Relaxed structures: Ba2In2O5

In Ba2In2O5, every In atom was replaced by Ga, Tl or Bi. Each began in the structure of Ba2In2O5, and the atoms and the lattice relaxed within its symmetry.

Ba2Ga2O5 (Imma), unstable to distortion according to a learned potential, relaxed in r2SCAN (VASP):
{"group": "Imma", "cell": {"a": 5.778, "b": 15.356, "c": 5.877}, "sites": [["Ba", "8h", 0, 0.1175, 0.5005], ["Ga", "4a", 0, 0, 0], ["Ga", "4e", 0, 0.25, 0.0573], ["O", "4c", 0.25, 0.25, 0.25], ["O", "8g", 0.25, 0.0075, 0.25], ["O", "8h", 0, 0.1389, 0.9414]]}

Ba2Tl2O5 (Ima2), relaxed in r2SCAN (VASP):
{"group": "Ima2", "cell": {"a": 17.195, "b": 6.293, "c": 6.078}, "sites": [["Ba", "8c", 0.1098, 0.5161, 0.4978], ["O", "4b", 0.25, 0.1176, 0.114], ["O", "8c", 0.0112, 0.2443, 0.2484], ["O", "8c", 0.1373, 0.5659, 0.0389], ["Tl", "4a", 0, 0, 0.5036], ["Tl", "4b", 0.25, 0.0536, 0.4774]]}

Ba2Bi2O5 (Ima2), relaxed in r2SCAN (VASP):
{"group": "Ima2", "cell": {"a": 16.063, "b": 6.573, "c": 6.721}, "sites": [["Ba", "8c", 0.1133, 0.0057, 0.0152], ["Bi", "4a", 0, 0, 0.4749], ["Bi", "4b", 0.25, 0.5107, 0.0615], ["O", "4b", 0.25, 0.697, 0.4508], ["O", "8c", 0.0229, 0.7357, 0.7578], ["O", "8c", 0.1464, 0.1028, 0.4009]]}

Ba2Ga2O5 (Ima2), held on the lattice of Ba2In2O5, relaxed in r2SCAN (VASP):
{"group": "Ima2", "cell": {"a": 16.709, "b": 6.146, "c": 5.988}, "sites": [["Ba", "8c", 0.114, 0.5133, 0.4931], ["Ga", "4a", 0, 0, 0.4724], ["Ga", "4b", 0.25, 0.0783, 0.4778], ["O", "4b", 0.25, 0.1815, 0.1778], ["O", "8c", 0.0045, 0.2391, 0.2651], ["O", "8c", 0.1467, 0.5457, 0.0105]]}

Ba2Ga2O5 (Ima2), held on the lattice of Ba2In2O5, relaxed in PBEsol (VASP):
{"group": "Ima2", "cell": {"a": 16.527, "b": 6.141, "c": 5.959}, "sites": [["Ba", "8c", 0.1133, 0.0155, 0.0069], ["Ga", "4a", 0, 0, 0.5248], ["Ga", "4b", 0.25, 0.579, 0.0229], ["O", "4b", 0.25, 0.6744, 0.3284], ["O", "8c", 0.0049, 0.7392, 0.2363], ["O", "8c", 0.1461, 0.0478, 0.486]]}
